Monoclinic Gd3Na2InS6 from first principles

Gd3Na2InS6 was built from GdTlS2 (R-3m) by replacing 33.3% of the Tl by Rb in an ordered pattern, then replacing Tl by Na, then replacing Rb by In.

Structure relaxed by PBEsol in our DFT code. Relaxed separately: the hybrid HSE06 (our DFT code).

Computing times, on virtual CPUs of a shared AMD EPYC server
Method | k-points | One run
PBEsol (our DFT code) | 4×4×4 | 96 s on 1 CPU
r2SCAN (our DFT code) | 4×4×4 | 64 s on 2 CPUs
v2-sregTM (VASP) | 4×4×4 | not given
B3PW91 (VASP) | 2×2×2 | not given
HSE06 (our DFT code) | 3×3×3 | 64 s on 4 CPUs
One run is the wall time to compute the 12-atom cell from scratch, at fixed geometry with those k-points, plus any analysis of its bands, orbitals and charges, which differs between methods. Semilocal runs correct the energies, forces and stresses of HSE06 (our DFT code) for a coarse k-mesh, and a single run's time leaves them out.

The formation energy's elemental references include the S8 molecule. PBEsol: Without U the 4f levels lie too near the Fermi level. HSE06: An open 4f shell can settle in one of several states, which need not be the lowest. The HSE06 k-mesh is coarse, which can put its gap about 0.05 eV off. Bulk Gd3Na2InS6 was computed with parallel spins. At its relaxed geometry under PBEsol, the lower of two antiparallel starts ends within 15 meV per magnetic atom, so the true order is left open.

The crystal is monoclinic (C2/m). Its primitive cell in POSCAR format:
Gd3Na2InS6
1.0
0 6.9033 0.0002
5.9784 -3.4516 0.0002
-1.9931 -1.1507 -6.8846
S Gd In Na
6 3 1 2
Direct
0.7573 0.7573 0.281
0.0936 0.4299 0.2809
0.4299 0.0936 0.2809
0.5701 0.9064 0.7191
0.9064 0.5701 0.7191
0.2427 0.2427 0.719
0.166 0.834 0.5
0.5 0.5 0.5
0.834 0.166 0.5
0 0 0
0.3326 0.6674 0
0.6674 0.3326 0

Band gap (eV): PBEsol gives 0.70, HSE06 gives 1.73
Formation energy (eV/atom): PBEsol gives −1.714, HSE06 gives −1.825
Spin moment per atom (μB): PBEsol gives 1.75, HSE06 gives 1.75
Volume per atom (Å³): PBEsol gives 23.68, HSE06 gives 24.75

In PBEsol the valence edge is mainly In s and S p; the conduction edge is mainly Gd f.

At 0 K, PBEsol finds no imaginary vibration at the zone centre.